Relaxed structures: B2AsSb

Hydrostatic pressure was applied to B2AsSb. The atoms and the lattice relaxed at each pressure.

B2AsSb (P-4m2), relaxed in PBEsol (Quantum ESPRESSO):
{"group": "P-4m2", "cell": {"a": 3.535, "c": 5.022}, "sites": [["As", "1c", 0.5, 0.5, 0.5], ["B", "2g", 0, 0.5, 0.73], ["Sb", "1a", 0, 0, 0]]}

B2AsSb (P-4m2), relaxed in PBEsol+D3(BJ) (GPAW):
{"group": "P-4m2", "cell": {"a": 3.499, "c": 4.972}, "sites": [["As", "1c", 0.5, 0.5, 0.5], ["B", "2g", 0, 0.5, 0.7298], ["Sb", "1a", 0, 0, 0]]}

B2AsSb (P-4m2), at 4 GPa, relaxed in PBEsol (Quantum ESPRESSO):
{"group": "P-4m2", "cell": {"a": 3.498, "c": 4.971}, "sites": [["As", "1c", 0.5, 0.5, 0.5], ["B", "2g", 0, 0.5, 0.7294], ["Sb", "1a", 0, 0, 0]]}

B2AsSb (P-4m2), at 4 GPa, relaxed in PBEsol+D3(BJ) (GPAW):
{"group": "P-4m2", "cell": {"a": 3.464, "c": 4.925}, "sites": [["As", "1c", 0.5, 0.5, 0.5], ["B", "2g", 0, 0.5, 0.7293], ["Sb", "1a", 0, 0, 0]]}

B2AsSb (P-4m2), at 4 GPa, relaxed in r2SCAN (VASP):
{"group": "P-4m2", "cell": {"a": 3.511, "c": 4.993}, "sites": [["As", "1c", 0.5, 0.5, 0.5], ["B", "2g", 0, 0.5, 0.7289], ["Sb", "1a", 0, 0, 0]]}

B2AsSb (P-4m2), at 8 GPa, relaxed in PBEsol (Quantum ESPRESSO):
{"group": "P-4m2", "cell": {"a": 3.465, "c": 4.927}, "sites": [["As", "1c", 0.5, 0.5, 0.5], ["B", "2g", 0, 0.5, 0.7289], ["Sb", "1a", 0, 0, 0]]}

B2AsSb (P-4m2), at 8 GPa, relaxed in PBEsol+D3(BJ) (GPAW):
{"group": "P-4m2", "cell": {"a": 3.434, "c": 4.883}, "sites": [["As", "1c", 0.5, 0.5, 0.5], ["B", "2g", 0, 0.5, 0.7289], ["Sb", "1a", 0, 0, 0]]}

B2AsSb (P-4m2), at 8 GPa, relaxed in r2SCAN (VASP):
{"group": "P-4m2", "cell": {"a": 3.478, "c": 4.949}, "sites": [["As", "1c", 0.5, 0.5, 0.5], ["B", "2g", 0, 0.5, 0.7283], ["Sb", "1a", 0, 0, 0]]}

B2AsSb (P-4m2), at 12 GPa, relaxed in PBEsol (Quantum ESPRESSO):
{"group": "P-4m2", "cell": {"a": 3.436, "c": 4.887}, "sites": [["As", "1c", 0.5, 0.5, 0.5], ["B", "2g", 0, 0.5, 0.7285], ["Sb", "1a", 0, 0, 0]]}

B2AsSb (P-4m2), at 12 GPa, relaxed in PBEsol+D3(BJ) (GPAW):
{"group": "P-4m2", "cell": {"a": 3.406, "c": 4.845}, "sites": [["As", "1c", 0.5, 0.5, 0.5], ["B", "2g", 0, 0.5, 0.7285], ["Sb", "1a", 0, 0, 0]]}

B2AsSb (P-4m2), at 12 GPa, relaxed in r2SCAN (VASP):
{"group": "P-4m2", "cell": {"a": 3.449, "c": 4.909}, "sites": [["As", "1c", 0.5, 0.5, 0.5], ["B", "2g", 0, 0.5, 0.7279], ["Sb", "1a", 0, 0, 0]]}
